Relaxed structures: PtCuAl4

Films of PtCuAl4 with (100) faces were cut to different thicknesses. Each has the bulk's composition, and bare surfaces. The in-plane lattice was held at the bulk's, and all atoms relaxed.

The (100) surface of PtCuAl4 (I422), 6.1 Å film, relaxed in PBE (GPAW):
12
Lattice="6.1351 0 0 0 5.0205 0 0 0 17.9751" pbc="T T F"
Al 5.11 0.929 6.551
Al 1.025 4.092 6.551
Cu 3.068 2.51 7.264
Pt 3.068 0 7.646
Al 1.001 1.327 8.332
Al 5.134 3.694 8.332
Al 4.068 1.184 9.643
Al 2.067 3.837 9.643
Pt 0 2.51 10.329
Cu 0 0 10.711
Al 2.042 1.582 11.424
Al 4.093 3.439 11.424

The (100) surface of PtCuAl4 (I422), 9.2 Å film, relaxed in PBE (GPAW):
18
Lattice="6.1351 0 0 0 5.0205 0 0 0 21.0379" pbc="T T F"
Al 5.124 1.026 6.702
Al 1.011 3.994 6.702
Cu 3.068 2.51 7.397
Pt 3.068 0 7.643
Al 1.033 1.341 8.421
Al 5.102 3.68 8.421
Al 4.049 1.271 9.621
Al 2.087 3.75 9.621
Cu 0 0 10.519
Pt 0 2.51 10.519
Al 2.087 1.271 11.417
Al 4.049 3.75 11.417
Al 5.102 1.341 12.617
Al 1.033 3.68 12.617
Pt 3.068 0 13.395
Cu 3.068 2.51 13.641
Al 1.011 1.026 14.336
Al 5.124 3.994 14.336

The (100) surface of PtCuAl4 (I422), 12.3 Å film, relaxed in PBE (GPAW):
24
Lattice="6.1351 0 0 0 5.0205 0 0 0 24.1008" pbc="T T F"
Al 5.139 1 6.667
Al 0.996 4.02 6.667
Cu 3.068 2.51 7.392
Pt 3.068 0 7.602
Al 1.03 1.337 8.429
Al 5.105 3.684 8.429
Al 4.038 1.259 9.605
Al 2.097 3.762 9.605
Pt 0 2.51 10.532
Cu 0 0 10.557
Al 2.09 1.231 11.464
Al 4.045 3.789 11.464
Al 5.157 1.279 12.637
Al 0.978 3.741 12.637
Cu 3.068 2.51 13.544
Pt 3.068 0 13.569
Al 0.971 1.251 14.496
Al 5.164 3.769 14.496
Al 4.098 1.173 15.671
Al 2.038 3.847 15.671
Pt 0 2.51 16.499
Cu 0 0 16.709
Al 2.071 1.51 17.434
Al 4.064 3.51 17.434
